Relaxed structures: InGaBi2

In InGaBi2, one In atom in 7 was replaced by Zn, Ge or Cd. All runs used one cell of 28 atoms, in which the atoms and the lattice relaxed.

InGaBi2 (R-3m), relaxed in PBE (VASP):
{"group": "R-3m", "cell": {"a": 4.27, "c": 22.222}, "sites": [["Bi", "6c", 0, 0, 0.2575], ["Ga", "3a", 0, 0, 0], ["In", "3b", 0, 0, 0.5]]}

InGaBi2 (R-3m), relaxed in r2SCAN (VASP):
{"group": "R-3m", "cell": {"a": 4.241, "c": 21.831}, "sites": [["Bi", "6c", 0, 0, 0.257], ["Ga", "3a", 0, 0, 0], ["In", "3b", 0, 0, 0.5]]}

Zn substituting for In in InGaBi2 (R-3m), 1 in 7, relaxed in PBE (VASP):
{"group": "R-3", "cell": {"a": 11.256, "c": 22.049}, "sites": [["Bi", "6c", 0, 0, 0.2422], ["Bi", "18f", 0.0364, 0.8201, 0.9123], ["Bi", "18f", 0.0511, 0.8114, 0.4237], ["Ga", "3b", 0, 0, 0.5], ["Ga", "18f", 0.037, 0.7957, 0.1697], ["In", "18f", 0.0523, 0.8121, 0.6682], ["Zn", "3a", 0, 0, 0]]}

Ge substituting for In in InGaBi2 (R-3m), 1 in 7, relaxed in PBE (VASP):
{"group": "R-3", "cell": {"a": 11.295, "c": 21.998}, "sites": [["Bi", "6c", 0, 0, 0.2597], ["Bi", "18f", 0.0407, 0.2278, 0.4127], ["Bi", "18f", 0.0525, 0.2399, 0.9239], ["Ga", "3a", 0, 0, 0], ["Ga", "18f", 0.0418, 0.2399, 0.6665], ["Ge", "3b", 0, 0, 0.5], ["In", "18f", 0.0498, 0.2354, 0.168]]}

Cd substituting for In in InGaBi2 (R-3m), 1 in 7, relaxed in PBE (VASP) (doubtful):
{"group": "R-3", "cell": {"a": 11.273, "c": 22.222}, "sites": [["Bi", "6c", 0, 0, 0.2433], ["Bi", "18f", 0.0438, 0.8132, 0.9092], ["Bi", "18f", 0.0475, 0.8095, 0.4239], ["Cd", "3a", 0, 0, 0], ["Ga", "3b", 0, 0, 0.5], ["Ga", "18f", 0.0447, 0.8054, 0.1685], ["In", "18f", 0.0492, 0.8087, 0.667]]}

Cd substituting for In in InGaBi2 (R-3m), 1 in 7, relaxed in r2SCAN (VASP):
{"group": "R-3", "cell": {"a": 11.201, "c": 21.812}, "sites": [["Bi", "6c", 0, 0, 0.257], ["Bi", "18f", 0.0442, 0.2334, 0.41], ["Bi", "18f", 0.049, 0.239, 0.9235], ["Cd", "3b", 0, 0, 0.5], ["Ga", "3a", 0, 0, 0], ["Ga", "18f", 0.0437, 0.2379, 0.6674], ["In", "18f", 0.0497, 0.2394, 0.167]]}
